Relaxed structures from a DFT study of As on Mo's site in MoSe2 (P63/mmc)

They can include metastable forms and reference structures, such as a clean host or a free molecule. Learned potentials proposed many of the starting structures, and made any amorphous part.

A periodic cell (AsMo17Se36, charge +1), relaxed in r2SCAN+rVV10:
54
Lattice="9.916 0 0 4.958 8.5875 0 0 0 13.0926" pbc="T T T"
Se 1.768 0.833 1.554
Se 4.983 0.957 1.593
Se 3.326 3.822 1.592
Se 9.838 3.977 1.561
Se 4.972 6.69 1.62
Se 8.312 6.719 1.556
Se 11.54 6.654 1.575
Se 8.253 0.899 1.712
Se 6.641 3.784 1.663
As 10.46 2.231 3.224
Mo 13.141 7.578 3.226
Mo 3.344 1.924 3.263
Mo 4.968 4.77 3.274
Mo 11.6 4.798 3.264
Mo 8.254 4.895 3.269
Mo 6.704 7.559 3.267
Mo 9.919 7.64 3.275
Mo 6.527 1.854 3.352
Se 1.707 0.819 4.94
Se 8.168 0.936 4.917
Se 3.312 3.828 4.94
Se 6.639 3.828 4.933
Se 9.869 3.957 4.95
Se 4.952 6.705 4.894
Se 4.891 0.945 4.981
Se 8.312 6.707 4.983
Se 11.57 6.687 4.96
Se 3.308 1.911 8.165
Se 6.615 1.903 8.157
Se 9.916 1.908 8.161
Se 4.96 4.773 8.165
Se 8.268 4.771 8.164
Se 11.57 4.77 8.164
Se 6.609 7.633 8.167
Se 9.92 7.636 8.168
Se 13.226 7.637 8.163
Mo 1.657 0.961 9.82
Mo 4.967 0.963 9.819
Mo 8.268 0.958 9.819
Mo 3.311 3.821 9.82
Mo 6.618 3.818 9.815
Mo 9.923 3.82 9.821
Mo 4.962 6.686 9.825
Mo 8.269 6.683 9.819
Mo 11.579 6.685 9.82
Se 3.307 1.91 11.475
Se 6.618 1.909 11.476
Se 9.914 1.909 11.478
Se 4.962 4.771 11.474
Se 8.261 4.77 11.472
Se 11.573 4.772 11.473
Se 6.613 7.636 11.474
Se 9.92 7.635 11.471
Se 13.22 7.64 11.482

A periodic cell (AsMo17Se36, charge +1, atomic moments summing to 1.8 μB), relaxed in r2SCAN+rVV10:
54
Lattice="9.916 0 0 4.958 8.5875 0 0 0 13.0926" pbc="T T T"
Se 1.725 0.887 1.632
Se 4.968 0.941 1.551
Se 8.205 0.918 1.635
Se 3.282 3.805 1.625
Se 6.618 3.823 1.621
Se 9.897 3.922 1.631
Se 4.965 6.681 1.621
Se 8.301 6.704 1.558
Se 11.555 6.701 1.552
Mo 3.4 1.871 3.268
Mo 6.515 1.889 3.269
As 9.954 1.945 3.283
Mo 4.946 4.76 3.268
Mo 8.233 4.873 3.269
Mo 11.582 4.873 3.266
Mo 6.681 7.557 3.267
Mo 9.93 7.645 3.268
Mo 13.156 7.561 3.265
Se 1.732 0.882 4.911
Se 8.2 0.915 4.906
Se 3.281 3.807 4.91
Se 6.618 3.823 4.914
Se 9.898 3.925 4.911
Se 4.964 6.681 4.913
Se 4.969 0.939 4.985
Se 8.303 6.702 4.978
Se 11.557 6.701 4.982
Se 3.304 1.905 8.16
Se 6.61 1.904 8.159
Se 9.914 1.905 8.16
Se 4.955 4.768 8.163
Se 8.264 4.768 8.16
Se 11.566 4.768 8.159
Se 6.609 7.632 8.162
Se 9.916 7.633 8.165
Se 13.221 7.634 8.16
Mo 1.656 0.958 9.817
Mo 4.962 0.961 9.817
Mo 8.267 0.958 9.817
Mo 3.307 3.819 9.817
Mo 6.615 3.819 9.816
Mo 9.92 3.82 9.816
Mo 4.961 6.685 9.818
Mo 8.265 6.682 9.817
Mo 11.575 6.682 9.817
Se 3.301 1.907 11.475
Se 6.612 1.907 11.475
Se 9.913 1.907 11.473
Se 4.955 4.77 11.471
Se 8.262 4.769 11.472
Se 11.565 4.771 11.473
Se 6.609 7.635 11.474
Se 9.916 7.633 11.469
Se 13.218 7.635 11.475

A periodic cell (AsMo17Se36, charge -1), relaxed in r2SCAN+rVV10:
54
Lattice="9.916 0 0 4.958 8.5875 0 0 0 13.0926" pbc="T T T"
Se 1.762 0.812 1.532
Se 9.847 3.987 1.534
Se 4.961 0.943 1.556
Se 3.281 3.804 1.59
Se 6.608 3.797 1.62
Se 4.939 6.679 1.621
Se 8.295 6.702 1.555
Se 11.559 6.691 1.566
Se 8.27 0.954 1.731
Mo 3.346 1.872 3.241
As 10.388 2.186 3.196
Mo 11.551 4.818 3.242
Mo 8.23 4.859 3.243
Mo 6.668 7.556 3.24
Mo 6.529 1.865 3.272
Mo 4.937 4.753 3.25
Mo 9.911 7.635 3.254
Mo 13.151 7.582 3.276
Se 1.724 0.823 4.911
Se 8.193 0.906 4.918
Se 3.274 3.8 4.898
Se 6.61 3.812 4.888
Se 9.837 3.942 4.916
Se 4.955 6.672 4.891
Se 8.289 6.697 4.936
Se 11.544 6.67 4.947
Se 4.937 0.939 4.956
Se 6.604 1.898 8.147
Se 13.211 7.631 8.146
Se 3.295 1.901 8.152
Se 9.906 1.901 8.153
Se 4.95 4.765 8.155
Se 8.255 4.763 8.155
Se 11.557 4.763 8.153
Se 6.6 7.627 8.155
Se 9.907 7.628 8.155
Mo 1.649 0.952 9.813
Mo 4.956 0.956 9.812
Mo 8.257 0.95 9.81
Mo 3.3 3.814 9.812
Mo 6.607 3.809 9.813
Mo 9.911 3.815 9.814
Mo 4.95 6.68 9.813
Mo 8.258 6.677 9.814
Mo 11.568 6.678 9.811
Se 3.296 1.902 11.471
Se 6.605 1.897 11.477
Se 9.904 1.9 11.472
Se 4.949 4.764 11.47
Se 8.251 4.763 11.47
Se 11.561 4.766 11.471
Se 6.6 7.627 11.472
Se 9.91 7.628 11.47
Se 13.209 7.632 11.476

A periodic cell (AsMo17Se36, charge -1, atomic moments summing to 1.7 μB), relaxed in r2SCAN+rVV10:
54
Lattice="9.916 0 0 4.958 8.5875 0 0 0 13.0926" pbc="T T T"
Se 1.746 0.837 1.552
Se 4.945 0.944 1.58
Se 8.196 0.911 1.623
Se 3.298 3.816 1.612
Se 6.624 3.802 1.64
Se 9.859 3.965 1.557
Se 4.95 6.694 1.64
Se 8.295 6.706 1.576
Se 11.549 6.677 1.586
Mo 3.339 1.9 3.271
Mo 6.524 1.866 3.274
As 10.343 2.157 3.267
Mo 4.949 4.762 3.273
Mo 11.573 4.801 3.273
Mo 8.246 4.869 3.272
Mo 6.681 7.569 3.273
Mo 9.914 7.639 3.272
Mo 13.143 7.581 3.272
Se 8.194 0.912 4.924
Se 3.297 3.814 4.932
Se 6.624 3.804 4.906
Se 4.949 6.694 4.906
Se 1.747 0.837 4.988
Se 4.942 0.944 4.965
Se 9.859 3.96 4.988
Se 8.297 6.703 4.968
Se 11.549 6.677 4.959
Se 6.605 1.899 8.149
Se 13.212 7.633 8.148
Se 3.297 1.904 8.156
Se 9.906 1.902 8.154
Se 4.95 4.767 8.154
Se 8.254 4.765 8.155
Se 11.56 4.765 8.155
Se 6.599 7.628 8.156
Se 9.908 7.63 8.157
Mo 1.649 0.953 9.813
Mo 4.956 0.956 9.815
Mo 8.257 0.952 9.813
Mo 3.302 3.816 9.813
Mo 6.606 3.812 9.812
Mo 9.912 3.817 9.814
Mo 4.95 6.68 9.815
Mo 8.258 6.678 9.813
Mo 11.568 6.679 9.812
Se 3.295 1.903 11.473
Se 6.606 1.9 11.479
Se 9.906 1.902 11.473
Se 4.951 4.765 11.473
Se 8.252 4.764 11.471
Se 11.561 4.766 11.471
Se 6.601 7.629 11.472
Se 9.909 7.627 11.47
Se 13.211 7.632 11.478

A periodic cell (AsMo17Se36, charge -3), relaxed in r2SCAN+rVV10:
54
Lattice="9.916 0 0 4.958 8.5875 0 0 0 13.0926" pbc="T T T"
Se 1.726 0.906 1.59
Se 4.972 0.949 1.552
Se 8.168 0.897 1.55
Se 3.285 3.808 1.626
Se 6.621 3.825 1.624
Se 9.917 3.921 1.59
Se 4.968 6.68 1.631
Se 8.287 6.7 1.599
Se 11.568 6.708 1.565
Mo 3.394 1.873 3.266
Mo 6.524 1.9 3.263
As 9.891 1.917 3.285
Mo 4.947 4.76 3.268
Mo 8.26 4.838 3.266
Mo 11.576 4.864 3.267
Mo 6.661 7.591 3.269
Mo 13.175 7.564 3.271
Mo 9.935 7.652 3.267
Se 1.736 0.903 4.947
Se 3.285 3.807 4.908
Se 6.623 3.823 4.904
Se 4.967 6.677 4.91
Se 8.289 6.697 4.936
Se 4.978 0.947 4.979
Se 8.168 0.896 4.985
Se 9.915 3.917 4.951
Se 11.567 6.702 4.973
Se 4.959 4.774 8.146
Se 13.224 7.639 8.147
Se 3.306 1.906 8.155
Se 6.613 1.904 8.152
Se 9.916 1.911 8.153
Se 8.262 4.769 8.156
Se 11.566 4.769 8.154
Se 6.604 7.627 8.153
Se 9.916 7.638 8.155
Mo 1.657 0.954 9.814
Mo 4.965 0.962 9.822
Mo 8.27 0.958 9.817
Mo 3.314 3.822 9.817
Mo 6.609 3.817 9.815
Mo 9.919 3.823 9.822
Mo 4.958 6.678 9.82
Mo 8.265 6.683 9.818
Mo 11.578 6.684 9.813
Se 3.301 1.906 11.482
Se 6.618 1.905 11.488
Se 9.918 1.906 11.482
Se 4.962 4.768 11.49
Se 8.255 4.769 11.48
Se 11.57 4.773 11.479
Se 6.607 7.634 11.481
Se 9.92 7.631 11.48
Se 13.22 7.637 11.483

A periodic cell (AsMo17Se36, charge -2, atomic moments summing to 0.8 μB), relaxed in r2SCAN+rVV10:
54
Lattice="9.916 0 0 4.958 8.5875 0 0 0 13.0926" pbc="T T T"
Se 1.755 0.834 1.537
Se 9.865 3.974 1.539
Se 4.958 0.946 1.561
Se 8.226 0.93 1.638
Se 3.282 3.805 1.609
Se 6.616 3.807 1.626
Se 4.952 6.681 1.629
Se 8.293 6.703 1.573
Se 11.56 6.689 1.573
Mo 3.35 1.871 3.258
Mo 6.536 1.875 3.259
As 10.36 2.166 3.254
Mo 4.941 4.755 3.26
Mo 11.552 4.821 3.259
Mo 8.242 4.859 3.258
Mo 6.671 7.566 3.259
Mo 9.919 7.641 3.259
Mo 13.163 7.583 3.265
Se 8.22 0.922 4.895
Se 3.281 3.804 4.909
Se 6.617 3.808 4.891
Se 4.954 6.679 4.896
Se 8.294 6.699 4.945
Se 11.557 6.684 4.949
Se 1.757 0.835 4.974
Se 4.957 0.944 4.957
Se 9.862 3.966 4.978
Se 3.304 1.906 8.142
Se 6.611 1.901 8.135
Se 9.912 1.906 8.141
Se 4.956 4.77 8.141
Se 8.26 4.767 8.142
Se 11.565 4.768 8.142
Se 6.604 7.63 8.143
Se 9.913 7.634 8.143
Se 13.217 7.638 8.132
Mo 1.655 0.955 9.801
Mo 4.963 0.959 9.805
Mo 8.263 0.955 9.802
Mo 3.308 3.818 9.803
Mo 6.612 3.812 9.802
Mo 9.917 3.821 9.804
Mo 4.954 6.683 9.804
Mo 8.263 6.681 9.803
Mo 11.575 6.683 9.8
Se 3.301 1.905 11.464
Se 6.613 1.901 11.472
Se 9.912 1.905 11.464
Se 4.957 4.768 11.464
Se 8.257 4.767 11.462
Se 11.568 4.77 11.462
Se 6.606 7.632 11.463
Se 9.916 7.63 11.462
Se 13.216 7.637 11.469

A periodic cell (AsMo17Se36, atomic moments summing to 0.9 μB), relaxed in r2SCAN+rVV10:
54
Lattice="9.916 0 0 4.958 8.5875 0 0 0 13.0926" pbc="T T T"
Se 1.784 0.829 1.519
Se 9.873 4.007 1.521
Se 4.991 0.958 1.594
Se 3.329 3.829 1.589
Se 4.954 6.703 1.645
Se 8.32 6.719 1.556
Se 11.581 6.706 1.594
Se 6.64 3.792 1.656
Se 8.309 0.969 1.811
As 10.428 2.214 3.139
Mo 3.357 1.914 3.247
Mo 11.6 4.812 3.248
Mo 6.54 1.864 3.337
Mo 4.968 4.773 3.275
Mo 8.261 4.89 3.255
Mo 6.701 7.568 3.252
Mo 9.924 7.644 3.279
Mo 13.156 7.59 3.316
Se 1.692 0.849 4.891
Se 3.306 3.818 4.923
Se 6.642 3.829 4.922
Se 9.857 3.917 4.899
Se 4.979 6.693 4.917
Se 4.915 0.95 4.981
Se 8.138 0.886 5.027
Se 8.305 6.708 4.968
Se 11.551 6.658 4.973
Se 3.312 1.914 8.162
Se 6.619 1.913 8.158
Se 9.924 1.913 8.159
Se 4.968 4.777 8.163
Se 8.274 4.775 8.163
Se 11.576 4.774 8.162
Se 6.618 7.639 8.165
Se 9.925 7.64 8.165
Se 13.231 7.638 8.159
Mo 1.664 0.964 9.821
Mo 4.972 0.967 9.819
Mo 8.274 0.962 9.815
Mo 3.318 3.826 9.819
Mo 6.623 3.822 9.82
Mo 9.928 3.824 9.821
Mo 4.968 6.689 9.822
Mo 8.275 6.688 9.821
Mo 11.585 6.689 9.819
Se 3.315 1.915 11.475
Se 6.624 1.91 11.48
Se 9.921 1.912 11.478
Se 4.969 4.776 11.478
Se 8.27 4.775 11.474
Se 11.58 4.777 11.474
Se 6.618 7.639 11.476
Se 9.928 7.64 11.473
Se 13.228 7.644 11.481

A periodic cell (AsMo17Se36, atomic moments summing to 2.4 μB), relaxed in r2SCAN+rVV10:
54
Lattice="9.916 0 0 4.958 8.5875 0 0 0 13.0926" pbc="T T T"
Se 1.767 0.834 1.535
Se 9.871 3.981 1.538
Se 4.952 0.943 1.572
Se 3.314 3.824 1.607
Se 6.625 3.812 1.634
Se 4.96 6.69 1.636
Se 8.302 6.707 1.58
Se 11.555 6.686 1.578
Se 8.225 0.929 1.716
As 10.474 2.234 3.239
Mo 3.352 1.903 3.27
Mo 6.512 1.887 3.283
Mo 4.962 4.769 3.275
Mo 11.585 4.812 3.271
Mo 8.251 4.864 3.271
Mo 6.683 7.573 3.272
Mo 9.927 7.644 3.275
Mo 13.154 7.556 3.285
Se 8.203 0.915 4.874
Se 3.308 3.82 4.936
Se 6.627 3.816 4.918
Se 4.966 6.687 4.919
Se 1.751 0.842 4.99
Se 4.938 0.941 4.98
Se 9.867 3.957 4.988
Se 8.3 6.702 4.966
Se 11.545 6.672 4.976
Se 3.307 1.911 8.163
Se 6.616 1.907 8.158
Se 9.917 1.91 8.159
Se 4.961 4.773 8.158
Se 8.264 4.771 8.163
Se 11.571 4.771 8.162
Se 6.609 7.633 8.163
Se 9.918 7.636 8.164
Se 13.224 7.638 8.157
Mo 1.657 0.96 9.818
Mo 4.965 0.961 9.818
Mo 8.27 0.959 9.818
Mo 3.313 3.822 9.818
Mo 6.615 3.819 9.817
Mo 9.922 3.82 9.819
Mo 4.961 6.683 9.818
Mo 8.268 6.684 9.818
Mo 11.577 6.685 9.817
Se 3.308 1.911 11.474
Se 6.617 1.907 11.478
Se 9.917 1.908 11.478
Se 4.962 4.771 11.477
Se 8.261 4.77 11.473
Se 11.573 4.772 11.473
Se 6.611 7.633 11.473
Se 9.92 7.634 11.472
Se 13.223 7.638 11.477

A periodic cell (AsMo17Se36, charge +1), relaxed in r2SCAN+rVV10:
54
Lattice="9.916 0 0 4.958 8.5875 0 0 0 13.0926" pbc="T T T"
Se 8.061 0.821 1.495
Se 4.867 0.928 1.564
Se 3.247 3.793 1.634
Se 6.573 3.81 1.626
Se 11.446 6.572 1.561
Se 4.942 6.675 1.607
Se 8.247 6.679 1.575
Se 1.641 0.84 1.684
Se 9.756 3.838 1.697
Mo 13.079 7.562 3.15
Mo 6.464 1.869 3.239
Mo 3.314 1.901 3.32
Mo 4.911 4.76 3.273
Mo 11.549 4.777 3.323
Mo 8.173 4.869 3.309
Mo 6.664 7.531 3.305
Mo 9.865 7.615 3.27
As 10.44 2.207 3.501
Se 8.265 0.998 4.654
Se 6.562 3.783 4.918
Se 4.878 6.706 4.88
Se 11.547 6.712 4.943
Se 4.934 0.928 4.967
Se 3.282 3.821 4.982
Se 8.277 6.692 5.015
Se 1.765 0.777 5.072
Se 9.81 4.003 5.071
Se 3.308 1.9 8.173
Se 6.615 1.892 8.165
Se 9.911 1.894 8.167
Se 4.958 4.763 8.169
Se 8.262 4.761 8.173
Se 11.571 4.762 8.171
Se 6.606 7.619 8.174
Se 9.918 7.625 8.175
Se 13.222 7.629 8.169
Mo 1.655 0.949 9.822
Mo 4.964 0.95 9.826
Mo 8.265 0.948 9.831
Mo 3.309 3.811 9.825
Mo 6.614 3.809 9.821
Mo 9.921 3.807 9.823
Mo 4.958 6.674 9.828
Mo 8.266 6.674 9.826
Mo 11.577 6.673 9.827
Se 3.3 1.898 11.481
Se 6.611 1.901 11.482
Se 9.917 1.897 11.484
Se 4.957 4.761 11.48
Se 8.262 4.758 11.479
Se 11.569 4.757 11.481
Se 6.611 7.628 11.481
Se 9.918 7.622 11.478
Se 13.217 7.624 11.486

A periodic cell (AsMo17Se36, atomic moments summing to 0.9 μB), relaxed in r2SCAN+rVV10:
54
Lattice="9.916 0 0 4.958 8.5875 0 0 0 13.0926" pbc="T T T"
Se 1.833 0.802 1.449
Se 3.361 3.821 1.544
Se 9.9 4.018 1.452
Se 8.352 6.709 1.513
Se 5.04 0.946 1.563
Se 6.662 3.775 1.621
Se 4.971 6.692 1.614
Se 11.622 6.717 1.565
Se 8.393 0.994 1.881
As 10.519 2.236 3.041
Mo 3.392 1.898 3.2
Mo 4.998 4.761 3.24
Mo 11.626 4.808 3.199
Mo 8.278 4.878 3.21
Mo 6.724 7.546 3.207
Mo 9.952 7.632 3.247
Mo 6.566 1.863 3.324
Mo 13.191 7.571 3.313
Se 1.694 0.843 4.828
Se 9.873 3.876 4.833
Se 3.327 3.803 4.878
Se 6.667 3.827 4.895
Se 11.568 6.632 4.948
Se 5.015 6.673 4.894
Se 8.328 6.693 4.931
Se 4.932 0.936 4.955
Se 8.13 0.851 5.053
Se 3.299 1.903 8.137
Se 6.606 1.905 8.134
Se 9.912 1.903 8.135
Se 4.955 4.766 8.138
Se 8.261 4.765 8.14
Se 11.562 4.762 8.137
Se 6.606 7.628 8.141
Se 9.912 7.629 8.141
Se 13.219 7.625 8.136
Mo 1.651 0.954 9.798
Mo 4.959 0.956 9.794
Mo 8.262 0.952 9.789
Mo 3.306 3.816 9.794
Mo 6.61 3.812 9.797
Mo 9.916 3.813 9.798
Mo 4.955 6.677 9.799
Mo 8.263 6.677 9.798
Mo 11.571 6.678 9.794
Se 11.568 4.767 11.45
Se 9.916 7.63 11.449
Se 3.303 1.905 11.45
Se 6.612 1.899 11.455
Se 9.907 1.9 11.454
Se 4.955 4.765 11.454
Se 8.257 4.763 11.451
Se 6.605 7.628 11.452
Se 13.216 7.635 11.456

A periodic cell (AsMo17Se36, atomic moments summing to 0.9 μB), relaxed in r2SCAN+rVV10:
54
Lattice="9.916 0 0 4.958 8.5875 0 0 0 13.0926" pbc="T T T"
Se 1.795 0.803 1.552
Se 4.995 0.925 1.586
Se 3.35 3.797 1.597
Se 6.669 3.775 1.646
Se 9.9 3.949 1.558
Se 4.989 6.674 1.645
Se 8.345 6.682 1.566
Se 11.6 6.658 1.588
Se 8.281 0.913 1.711
As 10.419 2.155 3.209
Mo 6.571 1.832 3.297
Mo 3.383 1.885 3.261
Mo 4.995 4.74 3.274
Mo 11.627 4.776 3.262
Mo 8.294 4.854 3.266
Mo 6.734 7.544 3.264
Mo 9.955 7.612 3.276
Mo 13.178 7.564 3.294
Se 1.757 0.813 4.931
Se 8.216 0.879 4.948
Se 3.34 3.79 4.933
Se 6.67 3.788 4.912
Se 9.892 3.905 4.932
Se 5 6.669 4.911
Se 4.967 0.923 4.969
Se 11.587 6.636 4.966
Se 8.34 6.678 4.971
Se 3.303 1.904 8.162
Se 6.611 1.902 8.158
Se 9.914 1.903 8.16
Se 4.959 4.768 8.162
Se 8.264 4.765 8.162
Se 11.568 4.765 8.162
Se 6.609 7.629 8.164
Se 9.917 7.631 8.165
Se 13.22 7.631 8.158
Mo 1.655 0.954 9.82
Mo 4.962 0.957 9.819
Mo 8.264 0.953 9.818
Mo 3.309 3.816 9.818
Mo 6.614 3.813 9.819
Mo 9.919 3.815 9.82
Mo 4.958 6.68 9.82
Mo 8.266 6.678 9.819
Mo 11.575 6.679 9.819
Se 3.304 1.905 11.475
Se 6.613 1.902 11.48
Se 9.913 1.903 11.479
Se 4.959 4.767 11.476
Se 8.261 4.766 11.474
Se 11.569 4.767 11.475
Se 6.609 7.629 11.475
Se 9.918 7.63 11.473
Se 13.219 7.633 11.48

A periodic cell (AsMo17Se36, charge -1), relaxed in r2SCAN+rVV10:
54
Lattice="9.916 0 0 4.958 8.5875 0 0 0 13.0926" pbc="T T T"
Se 1.708 0.885 1.479
Se 4.918 1.021 1.546
Se 9.791 4.07 1.482
Se 8.236 6.776 1.529
Se 3.228 3.883 1.56
Se 6.547 3.864 1.607
Se 4.868 6.758 1.606
Se 11.511 6.779 1.558
Se 8.259 1.062 1.818
As 10.378 2.282 3.117
Mo 3.286 1.949 3.21
Mo 4.878 4.828 3.232
Mo 8.171 4.934 3.213
Mo 11.493 4.889 3.212
Mo 6.607 7.628 3.211
Mo 9.849 7.71 3.237
Mo 6.471 1.942 3.285
Mo 13.095 7.659 3.289
Se 1.628 0.906 4.859
Se 4.859 1.014 4.941
Se 3.21 3.872 4.876
Se 6.55 3.895 4.875
Se 9.765 3.976 4.862
Se 4.901 6.743 4.878
Se 11.473 6.727 4.932
Se 8.223 6.768 4.913
Se 8.071 0.947 4.999
Se 3.297 1.91 8.113
Se 6.604 1.909 8.109
Se 9.909 1.909 8.11
Se 4.952 4.772 8.114
Se 8.256 4.771 8.115
Se 11.559 4.77 8.112
Se 6.602 7.633 8.116
Se 9.908 7.637 8.115
Se 13.214 7.636 8.107
Mo 1.649 0.958 9.773
Mo 4.957 0.962 9.772
Mo 8.257 0.958 9.767
Mo 3.301 3.821 9.77
Mo 6.606 3.816 9.775
Mo 9.912 3.821 9.773
Mo 4.95 6.684 9.774
Mo 8.259 6.683 9.774
Mo 11.568 6.684 9.769
Se 3.298 1.911 11.428
Se 6.609 1.904 11.438
Se 9.906 1.907 11.431
Se 4.951 4.772 11.432
Se 8.253 4.77 11.428
Se 11.564 4.773 11.428
Se 6.601 7.634 11.43
Se 9.913 7.636 11.428
Se 13.212 7.64 11.433

A periodic cell (AsMo17Se36, charge -1), relaxed in r2SCAN+rVV10:
54
Lattice="9.916 0 0 4.958 8.5875 0 0 0 13.0926" pbc="T T T"
Se 1.737 0.821 1.574
Se 4.96 0.938 1.568
Se 3.295 3.802 1.595
Se 6.616 3.805 1.631
Se 9.822 3.938 1.562
Se 4.962 6.68 1.637
Se 8.295 6.688 1.573
Se 11.564 6.671 1.576
Se 8.27 0.942 1.693
Mo 11.569 4.798 3.247
Mo 3.356 1.882 3.255
Mo 6.542 1.86 3.265
As 10.359 2.142 3.258
Mo 4.946 4.75 3.265
Mo 8.236 4.858 3.269
Mo 6.686 7.549 3.269
Mo 9.915 7.624 3.263
Mo 13.163 7.578 3.271
Se 1.742 0.833 4.944
Se 8.255 0.927 4.855
Se 3.28 3.795 4.913
Se 6.613 3.799 4.903
Se 9.865 3.924 4.937
Se 4.959 6.667 4.906
Se 11.559 6.656 4.944
Se 4.953 0.941 4.954
Se 8.302 6.687 4.964
Se 6.612 1.911 8.146
Se 9.914 1.912 8.147
Se 4.957 4.775 8.149
Se 13.22 7.64 8.144
Se 3.304 1.913 8.151
Se 8.262 4.774 8.15
Se 11.567 4.773 8.151
Se 6.608 7.636 8.152
Se 9.917 7.64 8.152
Mo 1.653 0.961 9.808
Mo 4.962 0.965 9.809
Mo 8.265 0.961 9.808
Mo 3.306 3.823 9.808
Mo 6.612 3.821 9.808
Mo 9.917 3.823 9.809
Mo 4.956 6.687 9.808
Mo 8.265 6.686 9.808
Mo 11.574 6.687 9.808
Se 3.303 1.913 11.466
Se 6.613 1.911 11.471
Se 9.914 1.912 11.47
Se 4.957 4.776 11.467
Se 8.26 4.775 11.464
Se 11.568 4.775 11.466
Se 6.607 7.636 11.465
Se 9.917 7.638 11.465
Se 13.221 7.64 11.47

A periodic cell (AsMo17Se36, charge -2, atomic moments summing to 0.7 μB), relaxed in r2SCAN+rVV10:
54
Lattice="9.916 0 0 4.958 8.5875 0 0 0 13.0926" pbc="T T T"
Se 1.723 0.902 1.617
Se 4.971 0.948 1.557
Se 8.185 0.904 1.6
Se 3.285 3.808 1.626
Se 6.619 3.827 1.624
Se 9.911 3.92 1.611
Se 4.968 6.678 1.629
Se 8.291 6.699 1.595
Se 11.564 6.701 1.567
Mo 3.389 1.874 3.267
Mo 6.524 1.901 3.266
As 9.908 1.933 3.281
Mo 4.947 4.761 3.268
Mo 8.256 4.843 3.268
Mo 11.575 4.858 3.269
Mo 6.667 7.587 3.268
Mo 9.931 7.647 3.268
Mo 13.172 7.563 3.269
Se 1.73 0.899 4.922
Se 8.184 0.902 4.937
Se 3.286 3.808 4.909
Se 6.62 3.826 4.908
Se 9.91 3.918 4.929
Se 4.969 6.677 4.91
Se 8.291 6.698 4.941
Se 4.973 0.947 4.977
Se 11.564 6.699 4.971
Se 3.305 1.906 8.155
Se 6.612 1.905 8.154
Se 9.915 1.909 8.155
Se 4.957 4.77 8.153
Se 8.263 4.769 8.156
Se 11.566 4.769 8.155
Se 6.607 7.631 8.155
Se 9.916 7.635 8.157
Se 13.222 7.635 8.152
Mo 1.657 0.956 9.815
Mo 4.963 0.961 9.819
Mo 8.268 0.957 9.817
Mo 3.309 3.819 9.817
Mo 6.613 3.818 9.816
Mo 9.919 3.822 9.819
Mo 4.96 6.682 9.818
Mo 8.266 6.683 9.817
Mo 11.576 6.683 9.816
Se 3.302 1.905 11.48
Se 6.614 1.906 11.482
Se 9.917 1.907 11.479
Se 4.958 4.769 11.481
Se 8.26 4.769 11.478
Se 11.569 4.771 11.479
Se 6.609 7.635 11.48
Se 9.918 7.632 11.477
Se 13.22 7.636 11.48

A periodic cell (AsMo17Se36, charge -2, atomic moments summing to 0.8 μB), relaxed in r2SCAN+rVV10:
54
Lattice="9.916 0 0 4.958 8.5875 0 0 0 13.0926" pbc="T T T"
Se 5.02 0.926 1.588
Se 8.231 0.864 1.606
Se 6.665 3.801 1.645
Se 9.971 3.902 1.613
Se 8.332 6.664 1.629
Se 11.604 6.675 1.593
Se 1.738 0.895 1.667
Se 3.331 3.781 1.652
Se 5.014 6.657 1.658
Mo 3.433 1.848 3.292
Mo 6.584 1.883 3.292
As 9.799 2.007 3.327
Mo 4.993 4.736 3.294
Mo 8.304 4.797 3.295
Mo 11.622 4.835 3.294
Mo 13.207 7.537 3.295
Mo 6.713 7.574 3.294
Mo 9.976 7.623 3.294
Se 1.744 0.891 4.926
Se 3.331 3.782 4.934
Se 6.662 3.799 4.942
Se 5.014 6.655 4.931
Se 5.021 0.925 4.999
Se 8.224 0.86 4.992
Se 9.973 3.906 4.987
Se 8.331 6.665 4.961
Se 11.604 6.672 4.996
Se 3.306 1.911 8.191
Se 6.613 1.912 8.192
Se 9.917 1.913 8.191
Se 4.957 4.775 8.19
Se 8.264 4.774 8.193
Se 11.57 4.774 8.193
Se 6.609 7.636 8.19
Se 9.918 7.64 8.194
Se 13.224 7.638 8.191
Mo 1.657 0.958 9.851
Mo 4.962 0.964 9.855
Mo 8.268 0.961 9.852
Mo 3.31 3.821 9.854
Mo 6.613 3.823 9.852
Mo 9.92 3.825 9.854
Mo 4.962 6.685 9.854
Mo 8.264 6.687 9.852
Mo 11.576 6.686 9.853
Se 3.303 1.908 11.517
Se 6.615 1.911 11.515
Se 9.918 1.911 11.514
Se 4.959 4.773 11.517
Se 8.261 4.774 11.512
Se 11.57 4.774 11.513
Se 6.611 7.639 11.516
Se 9.918 7.636 11.511
Se 13.223 7.64 11.515

A periodic cell (AsMo17Se36, charge -3), relaxed in r2SCAN+rVV10:
54
Lattice="9.916 0 0 4.958 8.5875 0 0 0 13.0926" pbc="T T T"
Se 8.13 0.895 1.534
Se 1.655 0.97 1.645
Se 4.944 0.985 1.577
Se 3.26 3.841 1.648
Se 6.606 3.856 1.632
Se 9.924 4.013 1.565
Se 4.946 6.71 1.649
Se 8.249 6.739 1.621
Se 11.542 6.756 1.567
Mo 3.35 1.898 3.281
Mo 6.527 1.925 3.275
As 9.527 2.152 3.284
Mo 4.929 4.787 3.284
Mo 8.255 4.859 3.278
Mo 11.555 4.929 3.281
Mo 6.623 7.644 3.284
Mo 13.146 7.591 3.288
Mo 9.911 7.683 3.281
Se 1.67 0.964 4.926
Se 3.256 3.835 4.916
Se 6.609 3.852 4.923
Se 4.944 6.708 4.924
Se 8.25 6.738 4.94
Se 8.127 0.896 5.028
Se 4.95 0.984 4.98
Se 9.926 4.002 4.995
Se 11.536 6.749 5
Se 3.3 1.909 8.171
Se 6.609 1.912 8.172
Se 9.914 1.915 8.172
Se 4.956 4.777 8.166
Se 8.255 4.774 8.176
Se 11.564 4.773 8.173
Se 6.601 7.632 8.167
Se 9.91 7.642 8.174
Se 13.223 7.644 8.17
Mo 1.655 0.956 9.832
Mo 4.961 0.968 9.839
Mo 8.266 0.966 9.837
Mo 3.309 3.825 9.837
Mo 6.606 3.822 9.836
Mo 9.916 3.829 9.839
Mo 4.959 6.682 9.841
Mo 8.26 6.689 9.836
Mo 11.573 6.686 9.831
Se 3.297 1.908 11.503
Se 6.614 1.911 11.506
Se 9.917 1.91 11.499
Se 4.959 4.771 11.51
Se 8.252 4.775 11.5
Se 11.568 4.778 11.498
Se 6.607 7.641 11.506
Se 9.918 7.637 11.499
Se 13.217 7.639 11.499
